Crystal record: Ti6V6Mn2Cu (Fmmm)

Ti6V6Mn2Cu was built from Ti2V2Mn (I4/mmm) by replacing 33.3% of the Mn by Cu in an ordered pattern.

We optimised the atoms and lattice with plane-wave r2SCAN in our DFT code, keeping the symmetry. We then ran the hybrid HSE06 (our DFT code) on the result. For comparison we relaxed it with PBEsol (our DFT code) and the machine-learned potential PET-OMat-S.

Computing times, on virtual CPUs of a shared AMD EPYC server
Method | k-points | One run
r2SCAN (our DFT code) | 8×8×8 | 2.1 min on 2 CPUs
r2SCAN (VASP) | 8×8×8 | not given
PBEsol (our DFT code) | 8×8×8 | 2.3 min on 1 CPU
r2SCAN+rVV10 (our DFT code) | 8×8×8 | 2.1 min on 4 CPUs
HSE06 (our DFT code) | 8×8×8 | 2 min on 16 CPUs
HISS (our DFT code) | 8×8×8 | 2.2 min on 16 CPUs
PET-OMat-S | n/a | under 1 s on 1 CPU
One run is the wall time to compute the 15-atom cell from scratch, at fixed geometry with those k-points, plus any analysis of its bands, orbitals and charges, which differs between methods.

The properties listed below are for a state with no moment on Mn. The formation energy's elemental references include antiferromagnetic fcc Mn. HSE06 tends to make a metal's bands too wide and its moments too large, so a GGA is often nearer to measurement. The density of states is a broadened average over interpolated bands, and can be 20% or more from the value at the Fermi level itself.

Property | r2SCAN | HSE06 | PBEsol | PET-OMat-S
Formation energy (eV/atom) | −0.022 | n/a | −0.080 | −0.075
Volume per atom (Å³) | 14.07 | n/a | 13.68 | 14.24
Bulk modulus (GPa) | n/a | n/a | 163 | 143
Density of states within 0.4 eV of E_F (states/eV per atom) | 1.16 | 0.82 | 1.26 | n/a
Shear modulus (GPa) | n/a | n/a | 49 | 35
Debye temperature from elasticity (K) | n/a | n/a | 396 | 337

It has no band gap in r2SCAN, and the states at the Fermi level are mainly V d and Ti d. It has none in HSE06 or HISS either.

At 0 K, PBEsol finds no imaginary vibration at the zone centre. Its r2SCAN energy of mixing from Ti2V2Mn and Ti2V2Cu in the I4/mmm structure is +6 meV/atom.

data_Ti6V6Mn2Cu
_symmetry_space_group_name_H-M 'Fmmm'
_symmetry_Int_Tables_number 69
_cell_length_a 4.309
_cell_length_b 12.871
_cell_length_c 15.219
_cell_angle_alpha 90
_cell_angle_beta 90
_cell_angle_gamma 90
loop_
_atom_site_label
_atom_site_fract_x
_atom_site_fract_y
_atom_site_fract_z
Ti1 0 0 0.4009
Ti2 0 0.1725 0.0958
V1 0 0 0.211
V2 0 0.1671 0.2915
Cu1 0 0 0
Mn1 0 0.3356 0